Relaxed structures: NaNCO

In NaNCO, a fraction x of the Na atoms was replaced by Li. Every composition used one cell of 12 atoms with 3 of these sites, and the atoms and the lattice relaxed.

NaNCO (Cm), relaxed in PBE (VASP):
{"group": "Cm", "cell": {"a": 6.379, "b": 3.682, "c": 5.492, "beta": 112.8}, "sites": [["C", "2a", 0.0006, 0, 0.0018], ["N", "2a", 0.4221, 0.5, 0.7659], ["Na", "2a", 0.0059, 0.5, 0.5175], ["O", "2a", 0.0815, 0, 0.2449]]}

LiNCO (Cm), relaxed in PBE (VASP):
{"group": "Cm", "cell": {"a": 5.716, "b": 3.299, "c": 5.149, "beta": 111.53}, "sites": [["C", "2a", 0.4992, 0.5, 0.9977], ["Li", "2a", 0.0104, 0.5, 0.5306], ["N", "2a", 0.4153, 0.5, 0.7482], ["O", "2a", 0.0851, 0, 0.2535]]}
